CaZnSe2 (I-42d)

This crystal was built from MgZnSe2 (I-42d) by replacing Mg by Ca.

Method
We optimised the atoms and lattice with plane-wave PBEsol in VASP, keeping the symmetry. We then ran the hybrid HSE06@PBE (GPAW) on the result. For comparison we relaxed it with the machine-learned potential MACE-MPA-0.

Computing times, on virtual CPUs of a shared Intel Xeon server
Method | k-points | One run
PBEsol (VASP) | 6×6×6 | not given
r2SCAN (GPAW) | 6×6×6 | 22 min on 8 CPUs
PBEsol0 (VASP) | 3×3×3 | not given
HSE06@PBE (GPAW) | 3×3×3 | 4.6 min on 2 CPUs
MACE-MPA-0 | n/a | under 1 s on 1 CPU
One run is the wall time to compute the 8-atom cell from scratch, at fixed geometry with those k-points, plus any analysis of its bands, orbitals and charges, which differs between methods. Semilocal runs correct the energies, forces and stresses of PBEsol0 (VASP) for a coarse k-mesh, and a single run's time leaves them out.

The cell's proportions changed by 61% as it relaxed.

Properties
Band gap (eV): PBEsol gives 1.56, HSE06@PBE gives 2.57
Formation energy (eV/atom): PBEsol gives −1.174, MACE-MPA-0 gives −1.207
Volume per atom (Å³): PBEsol gives 24.64, MACE-MPA-0 gives 27.00
Mean static permittivity: PBEsol gives 16.7
Harmonic-mean electron mass (m_e): PBEsol gives 0.186
Harmonic-mean hole mass (m_e): PBEsol gives 0.45

In PBEsol the gap is direct; the valence edge is mainly Se p; the conduction edge is mainly Se s and Zn s. The hybrid PBEsol0 in the program VASP disagrees on the band gap, giving 3.22 eV. MS-B86bl in the program VASP has no result, as it relaxes the crystal to another structure. The hybrid HSE06 in the program VASP has no result, as it relaxes the crystal to another structure.

Stability
At 0 K, PBEsol finds it unstable against strain.

Structure
data_CaZnSe2
_symmetry_space_group_name_H-M 'I-42d'
_symmetry_Int_Tables_number 122
_cell_length_a 6.844
_cell_length_b 6.844
_cell_length_c 8.417
_cell_angle_alpha 90
_cell_angle_beta 90
_cell_angle_gamma 90
loop_
_atom_site_label
_atom_site_fract_x
_atom_site_fract_y
_atom_site_fract_z
Ca1 0 0 0
Zn1 0 0 0.5
Se1 0.25 0.2016 0.375

Ca has 4 Se at 2.86 Å; Zn has 4 Se at 2.44 Å.